Crystal record: V6Pt7 (R-3m)

V6Pt7 was modelled from Ta6Ni7 (R-3m) by replacing Ni by Pt, then replacing Ta by V.

We optimised the atoms and lattice with plane-wave PBEsol in our DFT code, keeping the symmetry. For comparison we relaxed it with the machine-learned potential PET-OMat-S.

Computing times, on virtual CPUs of a shared AMD EPYC server
Method | k-points | One run
PBEsol (our DFT code) | 7×7×7 | 2 min on 1 CPU
r2SCAN (our DFT code) | 7×7×7 | 97 s on 2 CPUs
OFR2 (VASP) | 7×7×7 | not given
PET-OMat-S | n/a | under 1 s on 1 CPU
One run is the wall time to compute the 13-atom cell from scratch, at fixed geometry with those k-points, plus any analysis of its bands, orbitals and charges, which differs between methods.

A machine-learned potential finds that this structure, once disturbed, distorts and gains at least 19 meV per atom. The density of states is a broadened average over interpolated bands, and can be 20% or more from the value at the Fermi level itself. Bulk V6Pt7 was computed with parallel spins. At its relaxed geometry under PBEsol, the lower of two antiparallel starts ends about 25 meV per magnetic atom higher, and no other order was tried.

The crystal is trigonal, R-3m (No. 166, hexagonal axes), with a = 5.104 Å, c = 26.047 Å. Its sites are Pt 3a (0, 0, 0), 18h (0.3346, 0.1673, 0.0843); V 6c (0, 0, 0.1663), 6c (0, 0, 0.3525), 6c (0, 0, 0.4582).

At 0 K, PBEsol finds it unstable against strain.

Property | PBEsol | PET-OMat-S
Formation energy (eV/atom) | −0.203 | −0.233
Spin moment per atom (μB) | 0.27 | n/a
Volume per atom (Å³) | 15.07 | 15.62
Density of states within 0.4 eV of E_F (states/eV per atom) | 1.00 | n/a
Highest phonon at Γ (cm⁻¹) | 325 | 311

It has no band gap in PBEsol, and the states at the Fermi level are mainly V d and Pt d. The hybrid HISS in our DFT code has no result, as its electronic state failed the program's own checks.